Relaxed structures: Bi2RuFeO6

Hydrostatic pressure was applied to Bi2RuFeO6. The atoms and the lattice relaxed at each pressure.

Bi2RuFeO6 (P4/mmm), at 5 GPa, spin-polarized, relaxed in r2SCAN (VASP):
{"group": "P4/mmm", "cell": {"a": 5.534, "c": 3.873}, "sites": [["Bi", "2f", 0, 0.5, 0], ["Fe", "1d", 0.5, 0.5, 0.5], ["O", "1a", 0, 0, 0], ["O", "1c", 0.5, 0.5, 0], ["O", "4k", 0.2497, 0.2497, 0.5], ["Ru", "1b", 0, 0, 0.5]]}

Bi2RuFeO6 (P4/mmm), at 5 GPa, spin-polarized, relaxed in PBEsol (VASP):
{"group": "P4/mmm", "cell": {"a": 5.504, "c": 3.812}, "sites": [["Bi", "2f", 0, 0.5, 0], ["Fe", "1d", 0.5, 0.5, 0.5], ["O", "1a", 0, 0, 0], ["O", "1c", 0.5, 0.5, 0], ["O", "4k", 0.2505, 0.2505, 0.5], ["Ru", "1b", 0, 0, 0.5]]}

Bi2RuFeO6 (P4/mmm), at 10 GPa, spin-polarized, relaxed in r2SCAN (VASP):
{"group": "P4/mmm", "cell": {"a": 5.492, "c": 3.845}, "sites": [["Bi", "2f", 0, 0.5, 0], ["Fe", "1b", 0, 0, 0.5], ["O", "1a", 0, 0, 0], ["O", "1c", 0.5, 0.5, 0], ["O", "4k", 0.2498, 0.2498, 0.5], ["Ru", "1d", 0.5, 0.5, 0.5]]}

Bi2RuFeO6 (P4/mmm), at 10 GPa, spin-polarized, relaxed in PBEsol (VASP):
{"group": "P4/mmm", "cell": {"a": 5.452, "c": 3.791}, "sites": [["Bi", "2f", 0, 0.5, 0], ["Fe", "1d", 0.5, 0.5, 0.5], ["O", "1a", 0, 0, 0], ["O", "1c", 0.5, 0.5, 0], ["O", "4k", 0.2516, 0.2516, 0.5], ["Ru", "1b", 0, 0, 0.5]]}

Bi2RuFeO6 (P4/mmm), at 20 GPa, spin-polarized, relaxed in r2SCAN (VASP):
{"group": "P4/mmm", "cell": {"a": 5.418, "c": 3.793}, "sites": [["Bi", "2f", 0, 0.5, 0], ["Fe", "1d", 0.5, 0.5, 0.5], ["O", "1a", 0, 0, 0], ["O", "1c", 0.5, 0.5, 0], ["O", "4k", 0.2512, 0.2512, 0.5], ["Ru", "1b", 0, 0, 0.5]]}

Bi2RuFeO6 (P4/mmm), at 20 GPa, spin-polarized, relaxed in PBEsol (VASP) (doubtful):
{"group": "P4/mmm", "cell": {"a": 5.298, "c": 3.785}, "sites": [["Bi", "2f", 0, 0.5, 0], ["Fe", "1d", 0.5, 0.5, 0.5], ["O", "1a", 0, 0, 0], ["O", "1c", 0.5, 0.5, 0], ["O", "4k", 0.2567, 0.2567, 0.5], ["Ru", "1b", 0, 0, 0.5]]}
